Relaxed structures: Pt9AgCu2

In Pt9AgCu2, one Ag atom in 4 was replaced by In or Pb. All runs used one cell of 48 atoms, in which the atoms and the lattice relaxed.

In substituting for Ag in Pt9AgCu2 (P4/mmm), 1 in 4, relaxed in r2SCAN:
{"group": "I4/mmm", "cell": {"a": 7.813, "c": 23.389}, "sites": [["Ag", "2a", 0, 0, 0], ["Ag", "4c", 0, 0.5, 0], ["Cu", "4e", 0, 0, 0.1685], ["Cu", "4e", 0, 0, 0.3314], ["Cu", "8g", 0, 0.5, 0.1687], ["In", "2b", 0, 0, 0.5], ["Pt", "8h", 0.2498, 0.2498, 0.5], ["Pt", "16m", 0.2497, 0.2497, 0.1687], ["Pt", "16n", 0, 0.2495, 0.0876], ["Pt", "16n", 0, 0.25, 0.2501], ["Pt", "16n", 0, 0.2507, 0.4123]]}

In substituting for Ag in Pt9AgCu2 (P4/mmm), 1 in 4, relaxed in PBEsol:
{"group": "I4/mmm", "cell": {"a": 7.766, "c": 23.25}, "sites": [["Ag", "2a", 0, 0, 0], ["Ag", "4c", 0, 0.5, 0], ["Cu", "4e", 0, 0, 0.1684], ["Cu", "4e", 0, 0, 0.3315], ["Cu", "8g", 0, 0.5, 0.1686], ["In", "2b", 0, 0, 0.5], ["Pt", "8h", 0.2498, 0.2498, 0], ["Pt", "16m", 0.2497, 0.2497, 0.1686], ["Pt", "16n", 0, 0.2495, 0.0873], ["Pt", "16n", 0, 0.25, 0.2501], ["Pt", "16n", 0, 0.251, 0.4124]]}

Pb substituting for Ag in Pt9AgCu2 (P4/mmm), 1 in 4, relaxed in r2SCAN:
{"group": "I4/mmm", "cell": {"a": 7.82, "c": 23.473}, "sites": [["Ag", "2b", 0, 0, 0.5], ["Ag", "4c", 0, 0.5, 0], ["Cu", "4e", 0, 0, 0.1688], ["Cu", "4e", 0, 0, 0.331], ["Cu", "8g", 0, 0.5, 0.1692], ["Pb", "2a", 0, 0, 0], ["Pt", "8h", 0.2484, 0.2484, 0.5], ["Pt", "16m", 0.249, 0.249, 0.3309], ["Pt", "16n", 0, 0.2487, 0.4121], ["Pt", "16n", 0, 0.2501, 0.2498], ["Pt", "16n", 0, 0.253, 0.089]]}

Pb substituting for Ag in Pt9AgCu2 (P4/mmm), 1 in 4, relaxed in PBEsol:
{"group": "I4/mmm", "cell": {"a": 7.774, "c": 23.322}, "sites": [["Ag", "2a", 0, 0, 0], ["Ag", "4c", 0, 0.5, 0], ["Cu", "4e", 0, 0, 0.1689], ["Cu", "4e", 0, 0, 0.3313], ["Cu", "8g", 0, 0.5, 0.1691], ["Pb", "2b", 0, 0, 0.5], ["Pt", "8h", 0.2481, 0.2481, 0], ["Pt", "16m", 0.2489, 0.2489, 0.169], ["Pt", "16n", 0, 0.2487, 0.0876], ["Pt", "16n", 0, 0.25, 0.2502], ["Pt", "16n", 0, 0.2531, 0.4113]]}
